Crystal record: LiZrPtIn (F-43m)

The starting structure is a calculated one from the Open Quantum Materials Database.

We optimised the atoms and lattice with plane-wave r2SCAN in VASP, keeping the symmetry. We then ran the hybrid HSE06 (VASP) on the result.

Computing times, on virtual CPUs of a shared Intel Xeon server
Method | k-points | One run
r2SCAN (VASP) | 8×8×8 | not given
MS2 (GPAW) | 8×8×8 | 97 s on 2 CPUs
HSE06 (VASP) | 5×5×5 | not given
DD-PBE0 (VASP) | 5×5×5 | not given
One run is the wall time to compute the 4-atom cell from scratch, at fixed geometry with those k-points, plus any analysis of its bands, orbitals and charges, which differs between methods. One run of DD-PBE0 (VASP) leaves out the run for its permittivity.

Spin-orbit coupling is left out of the gap, though the crystal holds Pt. A mobility here is the drift mobility that phonons alone allow, with no impurities, defects or alloy disorder; a Hall mobility can be 0.6 to 2 times that. It is from the Boltzmann equation at the r2SCAN geometry, with bands fitted to a separate HSE06 run and spin–orbit coupling added. The phonons and couplings are PBEsol's, as the program for them takes no meta-GGA. The phonons are adjusted to match the speeds of sound and zone-centre vibrations of r2SCAN (VASP), and PBEsol's permittivity is lowered by a rule tuned to measured ones. In tests with r2SCAN the mobility was 0.7 to 1.2 times the highest measured one for the purest crystals (Si, Ge, GaAs and InP). Across 33 crystals this ratio was typically 1.3, as it was with PBEsol, and between 0.8 and 5 in four cases out of five. A change of under about 10% can be numerical.

The crystal is cubic (F-43m). Its primitive cell in fractional coordinates:
a, b, c = 4.602, 4.602, 4.602 Å; α, β, γ = 60°, 60°, 60°
Li 0 0 0
Zr 0.75 0.75 0.75
In 0.25 0.25 0.25
Pt 0.5 0.5 0.5

Method | Band gap (eV) | Formation energy (eV/atom) | Volume per atom (Å³) | Electron mobility at 300 K (mean over directions), in cm²/(V s)
r2SCAN | 1.27 | −0.888 | 17.22 | 37.8
HSE06 | 1.44 | n/a | n/a | n/a

In r2SCAN the gap is indirect; the valence edge is mainly Zr d; the conduction edge is mainly Pt d and Zr d.

At 0 K, r2SCAN finds no imaginary vibration at the zone centre.